Computed properties of In5SbS4Te5 (P3m1)

In5SbS4Te5 was derived from Bi5SbS4Te5 (P3m1; itself made from Bi2Te3 by substitution) by replacing Bi by In.

Method
We optimised the atoms and lattice with plane-wave r2SCAN+D3(BJ) in VASP, keeping the symmetry. For comparison we relaxed it with rev-vdW-DF2 (VASP).

Computing times, on virtual CPUs of a shared Intel Xeon server
Method | k-points | One run
r2SCAN+D3(BJ) (VASP) | 9×9×1 | not given
r2SCAN+D3(BJ) (GPAW) | 9×9×1 | 16 min on 8 CPUs
rev-vdW-DF2 (VASP) | 9×9×1 | not given
HSE06+D3(BJ) (VASP) | 5×5×1 | not given
One run is the wall time to compute the 15-atom cell from scratch, at fixed geometry with those k-points, plus any analysis of its bands, orbitals and charges, which differs between methods.

The formation energy's elemental references include the S8 molecule. The density of states is a broadened average over interpolated bands, and can be 20% or more from the value at the Fermi level itself.

Structure
The crystal is trigonal (P3m1). Its primitive cell in POSCAR format:
In5SbS4Te5
1.0
-2.021 3.5004 0
-2.021 -3.5004 0
0 0 28.9372
S Sb Te In
4 1 5 5
Direct
0 0 0.2252
0.3333 0.6667 0.444
0.3333 0.6667 0.6631
0.3333 0.6667 0.8866
0.6667 0.3333 0.724
0 0 0.7852
0 0 0.9961
0.6667 0.3333 0.1211
0.6667 0.3333 0.3346
0.6667 0.3333 0.551
0 0 0.6069
0 0 0.4051
0.6667 0.3333 0.9265
0.3333 0.6667 0.2645
0.3333 0.6667 0.066

Properties
Method | Formation energy (eV/atom) | Volume per atom (Å³) | Density of states within 0.4 eV of E_F (states/eV per atom)
r2SCAN+D3(BJ) | −0.459 | 27.29 | 0.19
rev-vdW-DF2 | −0.349 | 27.38 | 0.26

It has no band gap in r2SCAN+D3(BJ), and the states at the Fermi level are mainly Te p.